Crystal record: Sr2CuIn3 (Cm)

Sr2CuIn3 was built from Sr2AuIn3 (Cm) by replacing Au by Cu.

r2SCAN: meta-GGA DFT, gave the structure
HSE06: hybrid DFT, relaxed for itself

Computing times, on virtual CPUs of a shared AMD EPYC server
Method | k-points | One run
r2SCAN | 8×8×6 | 2.2 min on 1 CPU
r2SCAN+SOC | 8×8×6 | 3.1 min on 2 CPUs
HSE06 | 7×7×5 | 80 s on 6 CPUs
HISS | 7×7×5 | 77 s on 6 CPUs
One run is the wall time to compute the 6-atom cell from scratch, at fixed geometry with those k-points, plus any analysis of its bands, orbitals and charges, which differs between methods.

The plasma energy is the unscreened one, from the bands' slopes on the Fermi surface, which was sampled on a fine grid of its own, and not on the k-mesh. It is not the plasmon's energy, which is shifted by transitions between bands. Among metals that have been measured, Drude fits to optical data mostly come within 10% of such values for simple and noble metals. They are up to about 40% lower for transition metals and their compounds, and lower still for strongly correlated ones. The mean over directions is a root mean square. The resistivity is only the part that phonons cause in a perfect, ordered crystal, by the Boltzmann equation with harmonic phonons and no thermal expansion. In tests, half of 74 compounds measured 1.1 to 2 times r2SCAN's value, or 1.2 to 2.1 times PBEsol's, in part from their defects. A quarter measured more, carbides often several times as much, and a few about a third less than was computed. The mean over directions is the inverse of the mean conductivity, and is near a polycrystal's value. HSE06 tends to make a metal's bands too wide and its moments too large, so a GGA is often nearer to measurement.

The crystal is monoclinic (Cm). Its primitive cell in POSCAR format:
Sr2CuIn3
1.0
5.7821 -2.4349 -0.0795
5.7821 2.4349 -0.0795
-5.3234 0 5.9236
Sr In Cu
2 3 1
Direct
0.0002 0.0002 0.9914
0.9016 0.9016 0.3981
0.6168 0.6168 0.7873
0.312 0.312 0.012
0.271 0.271 0.5789
0.6211 0.6211 0.4296

At 0 K, r2SCAN finds no imaginary vibration in a supercell of 108 atoms.

Method | Formation energy (eV/atom) | Volume per atom (Å³) | Resistivity from phonons at 300 K (mean over directions), in μΩ cm | Drude plasma energy (mean over directions), in eV
r2SCAN | −0.451 | 27.46 | 58.7 | 3.44
HSE06 | −0.406 | 27.92 | n/a | n/a

It has no band gap in r2SCAN. It has none in HSE06 or HISS either.